Relaxed structures: Be2SnSiP4

In Be2SnSiP4, one Be atom in 10 (site 1 of 2) was replaced by Cu, Ga or Au. All runs used one cell of 40 atoms, in which the atoms and the lattice relaxed.

Be2SnSiP4 (I-4), relaxed in r2SCAN+D3(BJ)-ATM:
{"group": "I-4", "cell": {"a": 5.241, "c": 10.497}, "sites": [["Be", "2a", 0, 0, 0], ["Be", "2c", 0, 0.5, 0.25], ["P", "8g", 0.218, 0.2283, 0.1327], ["Si", "2d", 0, 0.5, 0.75], ["Sn", "2b", 0, 0, 0.5]]}

Be2SnSiP4 (I-4), relaxed in HSE06:
{"group": "I-4", "cell": {"a": 5.247, "c": 10.514}, "sites": [["Be", "2a", 0, 0, 0], ["Be", "2c", 0, 0.5, 0.25], ["P", "8g", 0.2182, 0.2286, 0.1326], ["Si", "2d", 0, 0.5, 0.75], ["Sn", "2b", 0, 0, 0.5]]}

Be2SnSiP4 (I-4), relaxed in PBE0:
{"group": "I-4", "cell": {"a": 5.246, "c": 10.51}, "sites": [["Be", "2a", 0, 0, 0], ["Be", "2c", 0, 0.5, 0.25], ["P", "8g", 0.2185, 0.2287, 0.1325], ["Si", "2d", 0, 0.5, 0.75], ["Sn", "2b", 0, 0, 0.5]]}

Cu substituting for Be (site 1 of 2) in Be2SnSiP4 (I-4), 1 in 10, relaxed in r2SCAN:
{"group": "I-4", "cell": {"a": 11.767, "c": 10.602}, "sites": [["Be", "2d", 0, 0.5, 0.75], ["Be", "8g", 0.1007, 0.6993, 0.5004], ["Be", "8g", 0.1008, 0.2011, 0.253], ["Cu", "2a", 0, 0, 0], ["P", "8g", 0.0347, 0.3425, 0.3686], ["P", "8g", 0.0418, 0.8623, 0.1399], ["P", "8g", 0.0579, 0.8346, 0.6316], ["P", "8g", 0.0649, 0.3574, 0.8667], ["P", "8g", 0.2368, 0.7403, 0.3689], ["Si", "2c", 0, 0.5, 0.25], ["Si", "8g", 0.1013, 0.2006, 0.7473], ["Sn", "2b", 0, 0, 0.5], ["Sn", "8g", 0.0985, 0.7017, 0.0014]]}

Cu substituting for Be (site 1 of 2) in Be2SnSiP4 (I-4), 1 in 10, relaxed in PBEsol:
{"group": "I-4", "cell": {"a": 11.7, "c": 10.55}, "sites": [["Be", "2d", 0, 0.5, 0.75], ["Be", "8g", 0.1008, 0.6993, 0.5004], ["Be", "8g", 0.101, 0.2013, 0.2534], ["Cu", "2a", 0, 0, 0], ["P", "8g", 0.0338, 0.3412, 0.3686], ["P", "8g", 0.0403, 0.863, 0.1404], ["P", "8g", 0.0592, 0.8338, 0.6318], ["P", "8g", 0.0657, 0.3587, 0.8664], ["P", "8g", 0.2361, 0.7388, 0.369], ["Si", "2c", 0, 0.5, 0.25], ["Si", "8g", 0.1015, 0.2006, 0.7471], ["Sn", "2b", 0, 0, 0.5], ["Sn", "8g", 0.0983, 0.7017, 0.0017]]}

Cu substituting for Be (site 1 of 2) in Be2SnSiP4 (I-4), 1 in 10, relaxed in r2SCAN+D3(BJ)-ATM:
{"group": "I-4", "cell": {"a": 11.719, "c": 10.559}, "sites": [["Be", "2d", 0, 0.5, 0.75], ["Be", "8g", 0.1007, 0.6993, 0.5004], ["Be", "8g", 0.1008, 0.2012, 0.2532], ["Cu", "2a", 0, 0, 0], ["P", "8g", 0.0346, 0.3423, 0.3686], ["P", "8g", 0.0415, 0.8623, 0.1401], ["P", "8g", 0.0581, 0.8344, 0.6316], ["P", "8g", 0.065, 0.3576, 0.8667], ["P", "8g", 0.2366, 0.7399, 0.3689], ["Si", "2c", 0, 0.5, 0.25], ["Si", "8g", 0.1014, 0.2006, 0.7472], ["Sn", "2b", 0, 0, 0.5], ["Sn", "8g", 0.0984, 0.7017, 0.0014]]}

Ga substituting for Be (site 1 of 2) in Be2SnSiP4 (I-4), 1 in 10, relaxed in r2SCAN:
{"group": "I-4", "cell": {"a": 11.809, "c": 10.606}, "sites": [["Be", "2d", 0, 0.5, 0.75], ["Be", "8g", 0.1004, 0.7004, 0.5], ["Be", "8g", 0.1027, 0.2016, 0.2535], ["Ga", "2a", 0, 0, 0], ["P", "8g", 0.0335, 0.3421, 0.3675], ["P", "8g", 0.0443, 0.8554, 0.1417], ["P", "8g", 0.0582, 0.8344, 0.6324], ["P", "8g", 0.0669, 0.3589, 0.8663], ["P", "8g", 0.2351, 0.741, 0.3678], ["Si", "2c", 0, 0.5, 0.25], ["Si", "8g", 0.1001, 0.203, 0.7467], ["Sn", "2b", 0, 0, 0.5], ["Sn", "8g", 0.0999, 0.6962, 0.9975]]}

Ga substituting for Be (site 1 of 2) in Be2SnSiP4 (I-4), 1 in 10, relaxed in PBEsol:
{"group": "I-4", "cell": {"a": 11.742, "c": 10.557}, "sites": [["Be", "2d", 0, 0.5, 0.75], ["Be", "8g", 0.1007, 0.7003, 0.4999], ["Be", "8g", 0.103, 0.2015, 0.2537], ["Ga", "2a", 0, 0, 0], ["P", "8g", 0.0324, 0.3407, 0.3671], ["P", "8g", 0.0433, 0.8554, 0.143], ["P", "8g", 0.0596, 0.8335, 0.6323], ["P", "8g", 0.0674, 0.3603, 0.8662], ["P", "8g", 0.2349, 0.7397, 0.3679], ["Si", "2c", 0, 0.5, 0.25], ["Si", "8g", 0.0999, 0.2034, 0.7464], ["Sn", "2b", 0, 0, 0.5], ["Sn", "8g", 0.0998, 0.696, 0.998]]}

Ga substituting for Be (site 1 of 2) in Be2SnSiP4 (I-4), 1 in 10, relaxed in r2SCAN+D3(BJ)-ATM:
{"group": "I-4", "cell": {"a": 11.761, "c": 10.565}, "sites": [["Be", "2d", 0, 0.5, 0.75], ["Be", "8g", 0.1005, 0.7004, 0.5], ["Be", "8g", 0.1028, 0.2016, 0.2535], ["Ga", "2a", 0, 0, 0], ["P", "8g", 0.0333, 0.3418, 0.3674], ["P", "8g", 0.0441, 0.8554, 0.142], ["P", "8g", 0.0585, 0.8343, 0.6323], ["P", "8g", 0.0669, 0.3591, 0.8663], ["P", "8g", 0.2352, 0.7408, 0.3679], ["Si", "2c", 0, 0.5, 0.25], ["Si", "8g", 0.1, 0.2031, 0.7466], ["Sn", "2b", 0, 0, 0.5], ["Sn", "8g", 0.0999, 0.6962, 0.9977]]}

Ga substituting for Be (site 1 of 2) in Be2SnSiP4 (I-4), 1 in 10, relaxed in HSE06:
{"group": "I-4", "cell": {"a": 11.795, "c": 10.54}, "sites": [["Be", "2d", 0, 0.5, 0.75], ["Be", "8g", 0.1003, 0.7006, 0.5001], ["Be", "8g", 0.1027, 0.2018, 0.2535], ["Ga", "2a", 0, 0, 0], ["P", "8g", 0.0336, 0.3419, 0.3678], ["P", "8g", 0.0442, 0.8545, 0.1417], ["P", "8g", 0.0583, 0.8347, 0.6323], ["P", "8g", 0.0672, 0.3593, 0.8664], ["P", "8g", 0.2351, 0.7407, 0.3683], ["Si", "2c", 0, 0.5, 0.25], ["Si", "8g", 0.1003, 0.203, 0.7467], ["Sn", "2b", 0, 0, 0.5], ["Sn", "8g", 0.0998, 0.6959, 0.9971]]}

Au substituting for Be (site 1 of 2) in Be2SnSiP4 (I-4), 1 in 10, spin-polarized, relaxed in r2SCAN:
{"group": "I-4", "cell": {"a": 11.795, "c": 10.67}, "sites": [["Au", "2a", 0, 0, 0], ["Be", "2d", 0, 0.5, 0.75], ["Be", "8g", 0.1012, 0.6989, 0.5003], ["Be", "8g", 0.1025, 0.2023, 0.2567], ["P", "8g", 0.0346, 0.3437, 0.3699], ["P", "8g", 0.0433, 0.8552, 0.1498], ["P", "8g", 0.0574, 0.8341, 0.6303], ["P", "8g", 0.0654, 0.3568, 0.866], ["P", "8g", 0.2385, 0.7392, 0.3705], ["Si", "2c", 0, 0.5, 0.25], ["Si", "8g", 0.1024, 0.2027, 0.7438], ["Sn", "2b", 0, 0, 0.5], ["Sn", "8g", 0.0969, 0.7018, 0.0016]]}

Au substituting for Be (site 1 of 2) in Be2SnSiP4 (I-4), 1 in 10, spin-polarized, relaxed in PBEsol:
{"group": "I-4", "cell": {"a": 11.729, "c": 10.614}, "sites": [["Au", "2a", 0, 0, 0], ["Be", "2d", 0, 0.5, 0.75], ["Be", "8g", 0.1013, 0.6989, 0.5003], ["Be", "8g", 0.1031, 0.2027, 0.2572], ["P", "8g", 0.0336, 0.3423, 0.3698], ["P", "8g", 0.0418, 0.8556, 0.1504], ["P", "8g", 0.0587, 0.8333, 0.6305], ["P", "8g", 0.0663, 0.3582, 0.8657], ["P", "8g", 0.2377, 0.2622, 0.1293], ["Si", "2c", 0, 0.5, 0.25], ["Si", "8g", 0.1025, 0.2027, 0.7436], ["Sn", "2b", 0, 0, 0.5], ["Sn", "8g", 0.0966, 0.7017, 0.0017]]}

Au substituting for Be (site 1 of 2) in Be2SnSiP4 (I-4), 1 in 10, spin-polarized, relaxed in r2SCAN+D3(BJ)-ATM:
{"group": "I-4", "cell": {"a": 11.747, "c": 10.628}, "sites": [["Au", "2a", 0, 0, 0], ["Be", "2d", 0, 0.5, 0.75], ["Be", "8g", 0.1012, 0.6989, 0.5003], ["Be", "8g", 0.1026, 0.2024, 0.257], ["P", "8g", 0.0345, 0.3435, 0.37], ["P", "8g", 0.0431, 0.8551, 0.1501], ["P", "8g", 0.0577, 0.8339, 0.6303], ["P", "8g", 0.0656, 0.3571, 0.8659], ["P", "8g", 0.2384, 0.7388, 0.3706], ["Si", "2c", 0, 0.5, 0.25], ["Si", "8g", 0.1024, 0.2027, 0.7436], ["Sn", "2b", 0, 0, 0.5], ["Sn", "8g", 0.0968, 0.7018, 0.0016]]}

Au substituting for Be (site 1 of 2) in Be2SnSiP4 (I-4), 1 in 10, spin-polarized, relaxed in HSE06:
{"group": "I-4", "cell": {"a": 11.764, "c": 10.646}, "sites": [["Au", "2a", 0, 0, 0], ["Be", "2d", 0, 0.5, 0.75], ["Be", "8g", 0.101, 0.6989, 0.5002], ["Be", "8g", 0.103, 0.2024, 0.2571], ["P", "8g", 0.0349, 0.3435, 0.3701], ["P", "8g", 0.0432, 0.8547, 0.1505], ["P", "8g", 0.0575, 0.8341, 0.63], ["P", "8g", 0.0654, 0.3571, 0.8662], ["P", "8g", 0.2385, 0.7389, 0.3708], ["Si", "2c", 0, 0.5, 0.25], ["Si", "8g", 0.1023, 0.2029, 0.7435], ["Sn", "2b", 0, 0, 0.5], ["Sn", "8g", 0.0968, 0.702, 0.0014]]}

Au substituting for Be (site 1 of 2) in Be2SnSiP4 (I-4), 1 in 10, spin-polarized, relaxed in PBE0:
{"group": "I-4", "cell": {"a": 11.76, "c": 10.643}, "sites": [["Au", "2a", 0, 0, 0], ["Be", "2d", 0, 0.5, 0.75], ["Be", "8g", 0.101, 0.6989, 0.5002], ["Be", "8g", 0.103, 0.2024, 0.2572], ["P", "8g", 0.035, 0.3436, 0.3702], ["P", "8g", 0.0432, 0.8546, 0.1505], ["P", "8g", 0.0574, 0.8341, 0.6299], ["P", "8g", 0.0653, 0.357, 0.8662], ["P", "8g", 0.2385, 0.739, 0.3708], ["Si", "2c", 0, 0.5, 0.25], ["Si", "8g", 0.1023, 0.2029, 0.7435], ["Sn", "2b", 0, 0, 0.5], ["Sn", "8g", 0.0968, 0.702, 0.0014]]}
